Relaxed structures: EuHg3

The outermost plane of Eu on both faces of a (0001) film of EuHg3 was replaced by Y, Cd or La. The film has 12 atoms in its cell. They relaxed, at the in-plane lattice that an earlier step gave it.

A (0001) film of EuHg3, about 8 Å thick, spin-polarized, not the ground state, relaxed in PBEsol:
12
Lattice="6.6929 0 0 -3.3464 5.7962 0 0 0 18.0363" pbc="T T F"
Hg 1.578 0.911 6.377
Hg 5.115 0.911 6.377
Hg 3.346 3.974 6.377
Eu 0 3.864 6.535
Hg 0 1.815 9.018
Eu 3.346 1.932 9.018
Hg -1.775 4.889 9.018
Hg 1.775 4.889 9.018
Eu 0 3.864 11.502
Hg 1.578 0.911 11.66
Hg 5.115 0.911 11.66
Hg 3.346 3.974 11.66

A (0001) film of EuHg3, about 8 Å thick, spin-polarized, not the ground state, relaxed in r2SCAN:
12
Lattice="6.6929 0 0 -3.3464 5.7962 0 0 0 18.0363" pbc="T T F"
Hg 1.576 0.91 6.225
Hg 5.116 0.91 6.225
Hg 3.346 3.976 6.225
Eu 0 3.864 6.462
Hg 0 1.794 9.018
Eu 3.346 1.932 9.018
Hg -1.793 4.899 9.018
Hg 1.793 4.899 9.018
Eu 0 3.864 11.574
Hg 1.576 0.91 11.811
Hg 5.116 0.91 11.811
Hg 3.346 3.976 11.811

A (0001) film of EuHg3, about 8 Å thick, with Y for the outermost Eu, spin-polarized, relaxed in PBEsol:
12
Lattice="6.6929 0 0 -3.3464 5.7962 0 0 0 18.2829" pbc="T T F"
Hg 1.571 0.907 6.502
Hg 5.122 0.907 6.502
Hg 3.346 3.982 6.502
Y 0 3.864 6.897
Hg 0 1.793 9.141
Eu 3.346 1.932 9.141
Hg -1.794 4.9 9.141
Hg 1.794 4.9 9.141
Y 0 3.864 11.386
Hg 1.571 0.907 11.781
Hg 5.122 0.907 11.781
Hg 3.346 3.982 11.781

A (0001) film of EuHg3, about 8 Å thick, with Y for the outermost Eu, spin-polarized, relaxed in r2SCAN:
12
Lattice="6.6929 0 0 -3.3464 5.7962 0 0 0 18.2829" pbc="T T F"
Hg 1.582 0.914 6.385
Hg 5.111 0.914 6.385
Hg 3.346 3.969 6.385
Y 0 3.864 6.868
Hg 0 1.775 9.141
Eu 3.346 1.932 9.141
Hg -1.809 4.908 9.141
Hg 1.809 4.908 9.141
Y 0 3.864 11.415
Hg 1.582 0.914 11.898
Hg 5.111 0.914 11.898
Hg 3.346 3.969 11.898

A (0001) film of EuHg3, about 8 Å thick, with Cd for the outermost Eu, spin-polarized, relaxed in PBEsol:
12
Lattice="6.6929 0 0 -3.3464 5.7962 0 0 0 18.2829" pbc="T T F"
Hg 1.641 0.947 6.527
Hg 5.052 0.947 6.527
Hg 3.346 3.902 6.527
Cd 0 3.864 6.767
Hg 0 1.894 9.141
Eu 3.346 1.932 9.141
Hg -1.706 4.849 9.141
Hg 1.706 4.849 9.141
Cd 0 3.864 11.516
Hg 1.641 0.947 11.755
Hg 5.052 0.947 11.755
Hg 3.346 3.902 11.755

A (0001) film of EuHg3, about 8 Å thick, with Cd for the outermost Eu, spin-polarized, relaxed in r2SCAN:
12
Lattice="6.6929 0 0 -3.3464 5.7962 0 0 0 18.2829" pbc="T T F"
Hg 1.641 0.947 6.403
Hg 5.052 0.947 6.403
Hg 3.346 3.902 6.403
Cd 0 3.864 6.488
Hg 0 1.949 9.141
Eu 3.346 1.932 9.141
Hg -1.658 4.822 9.141
Hg 1.658 4.822 9.141
Cd 0 3.864 11.795
Hg 1.641 0.947 11.88
Hg 5.052 0.947 11.88
Hg 3.346 3.902 11.88

A (0001) film of EuHg3, about 8 Å thick, with La for the outermost Eu, spin-polarized, relaxed in PBEsol:
12
Lattice="6.6929 0 0 -3.3464 5.7962 0 0 0 18.2829" pbc="T T F"
Hg 1.546 0.892 6.519
Hg 5.147 0.892 6.519
Hg 3.346 4.011 6.519
La 0 3.864 6.676
Hg 0 1.839 9.141
Eu 3.346 1.932 9.141
Hg -1.753 4.876 9.141
Hg 1.753 4.876 9.141
La 0 3.864 11.607
Hg 1.546 0.892 11.763
Hg 5.147 0.892 11.763
Hg 3.346 4.011 11.763

A (0001) film of EuHg3, about 8 Å thick, with La for the outermost Eu, spin-polarized, relaxed in r2SCAN:
12
Lattice="6.6929 0 0 -3.3464 5.7962 0 0 0 18.2829" pbc="T T F"
Hg 1.559 0.9 6.404
Hg 5.134 0.9 6.404
Hg 3.346 3.996 6.404
La 0 3.864 6.648
Hg 0 1.811 9.141
Eu 3.346 1.932 9.141
Hg -1.778 4.891 9.141
Hg 1.778 4.891 9.141
La 0 3.864 11.635
Hg 1.559 0.9 11.879
Hg 5.134 0.9 11.879
Hg 3.346 3.996 11.879
